Relaxed structures: WMoN2

Biaxial strain was applied to WMoN2 in the (010) plane. Positive strain is tensile. Indices refer to the conventional cell of the ordered crystal (Cc). On the hexagonal axes of the simpler crystal in which Mo and W aren't told apart, (010) is of the type {10-10}. The atoms and the rest of the lattice relaxed, so that the only stress is the imposed one.

WMoN2 (Cc), +0.5% biaxial strain in the (010) plane, relaxed in r2SCAN (VASP):
{"group": "Cc", "cell": {"a": 5.769, "b": 9.997, "c": 5.688, "beta": 90.0}, "sites": [["Mo", "4a", 0.2628, 0.2352, 0.9895], ["Mo", "4a", 0.4932, 0.4879, 0.4929], ["N", "4a", 0.0013, 0.3345, 0.214], ["N", "4a", 0.2481, 0.4123, 0.7572], ["N", "4a", 0.2556, 0.08, 0.2572], ["N", "4a", 0.4966, 0.3323, 0.235], ["W", "4a", 0.011, 0.4877, 0.4914], ["W", "4a", 0.2313, 0.2599, 0.4897]]}

WMoN2 (Cc), +1% biaxial strain in the (010) plane, relaxed in r2SCAN (VASP):
{"group": "Cc", "cell": {"a": 5.798, "b": 9.954, "c": 5.716, "beta": 90.0}, "sites": [["Mo", "4a", 0.0067, 0.0113, 0.0077], ["Mo", "4a", 0.2365, 0.2643, 0.51], ["N", "4a", 0.0035, 0.1682, 0.2634], ["N", "4a", 0.244, 0.4205, 0.2435], ["N", "4a", 0.2518, 0.0872, 0.7439], ["N", "4a", 0.4988, 0.1661, 0.2858], ["W", "4a", 0.2701, 0.2408, 0.0098], ["W", "4a", 0.4886, 0.0119, 0.0089]]}

WMoN2 (Cc), +1.5% biaxial strain in the (010) plane, relaxed in r2SCAN (VASP):
{"group": "Cc", "cell": {"a": 5.826, "b": 9.912, "c": 5.744, "beta": 90.0}, "sites": [["Mo", "4a", 0.0064, 0.0105, 0.0082], ["Mo", "4a", 0.2359, 0.2638, 0.5095], ["N", "4a", 0.0036, 0.1686, 0.262], ["N", "4a", 0.2436, 0.421, 0.2441], ["N", "4a", 0.2518, 0.0866, 0.745], ["N", "4a", 0.4989, 0.1666, 0.2856], ["W", "4a", 0.2714, 0.2414, 0.0094], ["W", "4a", 0.4884, 0.0116, 0.0092]]}

WMoN2 (Cc), +1.5% biaxial strain in the (010) plane, other dimensions held, relaxed in r2SCAN (VASP):
{"group": "Cc", "cell": {"a": 5.826, "b": 10.039, "c": 5.744, "beta": 90.0}, "sites": [["Mo", "4a", 0.0074, 0.0124, 0.0078], ["Mo", "4a", 0.2358, 0.2651, 0.5099], ["N", "4a", 0.0034, 0.168, 0.2643], ["N", "4a", 0.244, 0.4203, 0.2431], ["N", "4a", 0.2522, 0.0874, 0.7435], ["N", "4a", 0.4984, 0.1657, 0.2859], ["W", "4a", 0.2707, 0.2398, 0.0097], ["W", "4a", 0.488, 0.0125, 0.0088]]}

WMoN2 (Cc), +1.5% biaxial strain in the (010) plane, other dimensions held, relaxed in PBEsol (GPAW):
{"group": "Cc", "cell": {"a": 5.765, "b": 9.854, "c": 5.741, "beta": 90.08}, "sites": [["Mo", "4a", 0.003, 0.001, 0.4853], ["Mo", "4a", 0.2323, 0.2537, 0.9925], ["N", "4a", 0.2476, 0.4168, 0.2497], ["N", "4a", 0.2544, 0.0819, 0.7472], ["N", "4a", 0.4968, 0.3315, 0.748], ["N", "4a", 0.4999, 0.1666, 0.2201], ["W", "4a", 0.0014, 0.4899, 0.9922], ["W", "4a", 0.2646, 0.2434, 0.492]]}
